Relaxed structures: Li6CO

In Li6CO, every O atom was replaced by S or Se. Each began in the structure of Li6CO, and the atoms and the lattice relaxed within its symmetry.

Li6CO (P-6m2), unstable to distortion according to a learned potential, relaxed in r2SCAN (VASP):
{"group": "P-6m2", "cell": {"a": 3.68, "c": 6.501}, "sites": [["C", "1b", 0, 0, 0.5], ["Li", "1c", "1/3", "2/3", 0], ["Li", "1d", "1/3", "2/3", 0.5], ["Li", "2g", 0, 0, 0.1912], ["Li", "2i", "2/3", "1/3", 0.3383], ["O", "1e", "2/3", "1/3", 0]]}

Li6CO (P-6m2), unstable to distortion according to a learned potential, relaxed in PBEsol (SIESTA):
{"group": "P-6m2", "cell": {"a": 3.726, "c": 6.549}, "sites": [["C", "1b", 0, 0, 0.5], ["Li", "1c", "1/3", "2/3", 0], ["Li", "1d", "1/3", "2/3", 0.5], ["Li", "2g", 0, 0, 0.191], ["Li", "2i", "2/3", "1/3", 0.3334], ["O", "1e", "2/3", "1/3", 0]]}

Li6CS (P-6m2), unstable to distortion according to a learned potential, relaxed in PBE (Quantum ESPRESSO):
{"group": "P-6m2", "cell": {"a": 3.972, "c": 7.184}, "sites": [["C", "1b", 0, 0, 0.5], ["Li", "1c", "1/3", "2/3", 0], ["Li", "1d", "1/3", "2/3", 0.5], ["Li", "2g", 0, 0, 0.2131], ["Li", "2i", "2/3", "1/3", 0.3529], ["S", "1e", "2/3", "1/3", 0]]}

Li6CS (P-6m2), unstable to distortion according to a learned potential, relaxed in r2SCAN (VASP):
{"group": "P-6m2", "cell": {"a": 3.947, "c": 7.142}, "sites": [["C", "1b", 0, 0, 0.5], ["Li", "1c", "1/3", "2/3", 0], ["Li", "1d", "1/3", "2/3", 0.5], ["Li", "2g", 0, 0, 0.2112], ["Li", "2i", "2/3", "1/3", 0.3543], ["S", "1e", "2/3", "1/3", 0]]}

Li6CS (P-6m2), unstable to distortion according to a learned potential, relaxed in PBEsol (SIESTA):
{"group": "P-6m2", "cell": {"a": 3.986, "c": 7.182}, "sites": [["C", "1b", 0, 0, 0.5], ["Li", "1c", "1/3", "2/3", 0], ["Li", "1d", "1/3", "2/3", 0.5], ["Li", "2g", 0, 0, 0.212], ["Li", "2i", "2/3", "1/3", 0.3508], ["S", "1e", "2/3", "1/3", 0]]}

Li6CSe (P-6m2), unstable to distortion according to a learned potential, relaxed in PBE (Quantum ESPRESSO):
{"group": "P-6m2", "cell": {"a": 4.084, "c": 7.408}, "sites": [["C", "1b", 0, 0, 0.5], ["Li", "1c", "1/3", "2/3", 0], ["Li", "1d", "1/3", "2/3", 0.5], ["Li", "2g", 0, 0, 0.2217], ["Li", "2i", "2/3", "1/3", 0.3567], ["Se", "1e", "2/3", "1/3", 0]]}

Li6CSe (P-6m2), unstable to distortion according to a learned potential, relaxed in PBEsol (SIESTA):
{"group": "P-6m2", "cell": {"a": 4.091, "c": 7.417}, "sites": [["C", "1b", 0, 0, 0.5], ["Li", "1c", "1/3", "2/3", 0], ["Li", "1d", "1/3", "2/3", 0.5], ["Li", "2g", 0, 0, 0.2206], ["Li", "2i", "2/3", "1/3", 0.3553], ["Se", "1e", "2/3", "1/3", 0]]}
